C36H30Te6 (P-1)

This crystal was built from C36H30O6 (P-1) by replacing O by Te.

Method
The geometry is from HSE06+D3 (VASP, 520 eV cutoff) under symmetry constraints. Values from r2SCAN+D3(BJ) (our DFT code) follow a separate relaxation.

Computing times, on virtual CPUs of a shared AMD EPYC server
Method | k-points | One run
HSE06+D3 (VASP) | 3×2×1 | not given
r2SCAN+D3(BJ) (our DFT code) | 4×3×1 | 2 min on 2 CPUs
MGGAC (VASP) | 4×3×1 | not given
r2SCAN (VASP) | 4×3×1 | not given
PBE0-1/3 (our DFT code) | 3×2×1 | 2 min on 4 CPUs
One run is the wall time to compute the 72-atom cell from scratch, at fixed geometry with those k-points, plus any analysis of its bands, orbitals and charges, which differs between methods. Semilocal runs correct the energies, forces and stresses of HSE06+D3 (VASP) for a coarse k-mesh, and a single run's time leaves them out.

An atom moved by 2.3 Å as the cell relaxed, so its bonds may not be those that it was built with. The cell's proportions changed by 32% as it relaxed. Spin-orbit coupling is left out of the properties listed below, though the crystal holds Te. The formation energy's elemental references include diamond-cubic C. HSE06+D3 (VASP): In tests on layered crystals, this functional mostly had a layer's own lattice within 1%, but put the layers 2 to 3% too far apart. The HSE06+D3 k-mesh is coarse, which can put its gap about 0.05 eV off.

Structure
The crystal is triclinic (P-1). Its primitive cell in extended XYZ format, in Å:
72
Lattice="5.5698 -0.3543 -0.378 -3.2823 8.6166 0.4456 -2.3348 -2.8881 19.4063" pbc="T T T"
H -0.115 5.191 4.244
H 0.068 0.184 15.23
H -1.223 6.433 3.55
H 1.175 -1.059 15.924
H 0.266 5.963 2.691
H -0.314 -0.589 16.783
H -1.627 -1.749 18.656
H 1.579 7.123 0.818
H -0.277 1.624 0.659
H 0.229 3.75 18.815
H -1.399 -0.136 19.393
H 1.351 5.51 0.081
H 3.32 -0.903 5.006
H -3.367 6.277 14.468
H 3.657 0.842 5.046
H -3.704 4.532 14.428
H -0.922 0.057 6.407
H 0.875 5.318 13.067
H -2.329 5.083 5.095
H 2.281 0.291 14.379
H 0.172 2.085 6.063
H -0.219 3.289 13.411
H -0.368 3.788 8.858
H 0.321 1.586 10.616
H -2.101 3.411 10.562
H 2.054 1.963 8.912
H -2.511 5.114 12.318
H 2.464 0.26 7.156
H 2.164 -1.489 11.994
H -2.212 6.863 7.48
C -0.539 5.613 3.336
C 0.492 -0.239 16.138
C 0.694 1.711 0.178
C -0.741 3.664 19.296
C 4.101 -0.149 5.102
C -4.148 5.523 14.372
C 1.305 5.885 8.721
C -1.352 -0.511 10.753
C 1.457 4.99 7.643
C -1.504 0.384 11.831
C 1.57 4.262 6.683
C -1.618 1.112 12.791
C 1.704 3.476 5.513
C -1.751 1.899 13.961
C 2.637 3.85 4.541
C -2.685 1.524 14.933
C 2.751 3.123 3.363
C -2.798 2.251 16.111
C 1.941 1.999 3.155
C -1.989 3.375 16.319
C 1.014 1.619 4.132
C -1.062 3.755 15.342
C 0.888 2.358 5.301
C -0.936 3.016 14.173
C 0.295 5.666 9.685
C -0.342 -0.291 9.789
C -0.53 4.512 9.647
C 0.483 0.862 9.827
C -1.499 4.311 10.584
C 1.452 1.063 8.89
C -1.724 5.272 11.594
C 1.676 0.102 7.88
C -0.95 6.391 11.664
C 0.902 -1.017 7.81
C 0.098 6.616 10.733
C -0.145 -1.242 8.741
Te -1.498 4.067 2.217
Te 1.451 1.308 17.256
Te 2.201 0.822 1.409
Te -2.248 4.553 18.065
Te -0.175 -0.087 3.803
Te 0.128 5.461 15.671

Properties
Property | HSE06+D3 | r2SCAN+D3(BJ)
Band gap (eV) | 1.74 | 1.10
Formation energy (eV/atom) | n/a | 0.082
Volume per atom (Å³) | 12.57 | 12.15

In HSE06+D3 the gap is direct. PBE0-1/3 typically makes a semiconductor's gap 1.1 eV too wide. The hybrid PBE0-1/3 in our DFT code disagrees on the band gap, giving 2.84 eV. The machine-learned potential MACE-MPA-0+D3(BJ) has no result, as it relaxes the crystal to another structure.

Stability
At 0 K, rVV10 in our DFT code finds almost no stiffness against one strain. In r2SCAN+D3(BJ) it is unstable against its elements.